Computed properties of Al8PAs3Sb4 (C2)

The starting structure is that of AlAs (F-43m), with 1/2 of the As replaced by Sb and 1/8 of the As replaced by P in one ordered arrangement.

How was it computed?
We optimised the atoms and lattice with plane-wave r2SCAN in VASP, keeping the symmetry. We then ran the hybrid HSE06@PBE (GPAW) on the result. For comparison we relaxed it with PBEsol (VASP).

Computing times, on virtual CPUs of a shared Intel Xeon server
Method | k-points | One run
r2SCAN (VASP) | 4×4×3 | not given
PBEsol (VASP) | 4×4×3 | not given
mBJ+SOC (VASP) | 4×4×3 | not given
HSE06@PBE (GPAW) | 2×2×2 | 1.7 min on 4 CPUs
One run is the wall time to compute the 16-atom cell from scratch, at fixed geometry with those k-points, plus any analysis of its bands, orbitals and charges, which differs between methods.

Spin-orbit coupling is left out of the properties listed below, though the crystal holds Sb. The formation energy's elemental references include orthorhombic P.

What does the calculation predict?
Property | Method and value
Band gap (eV) | r2SCAN gives 1.50, HSE06@PBE gives 1.78, PBEsol gives 1.10
Formation energy (eV/atom) | r2SCAN gives −0.432, PBEsol gives −0.269
Volume per atom (Å³) | r2SCAN gives 25.63, PBEsol gives 25.55
Bulk modulus (GPa) | PBEsol gives 64

In r2SCAN the gap is nearly direct; the valence edge is mainly Sb p and As p.

What is known of its stability?
At 0 K, PBEsol finds no imaginary vibration at the zone centre.

Where are the atoms?
The crystal is monoclinic (C2). Its primitive cell in extended XYZ format, in Å:
16
Lattice="-5.8737 0 4.177 5.8737 0 4.177 0 8.3587 0" pbc="T T T"
Al -2.974 0.105 2.246
Al -0.001 2.199 4.064
Al 2.949 4.296 2.204
Al 2.949 4.063 6.15
Al 0.027 6.432 8.245
Al -0.001 6.16 4.29
Al -2.974 8.254 6.108
Al 0.027 1.926 0.109
P -4.407 0 4.177
As -1.469 2.067 2.085
As 1.469 4.179 4.177
As -1.469 6.292 6.269
Sb -1.469 6.28 2.087
Sb 1.472 0 4.177
Sb -1.469 2.078 6.267
Sb -4.408 4.179 4.177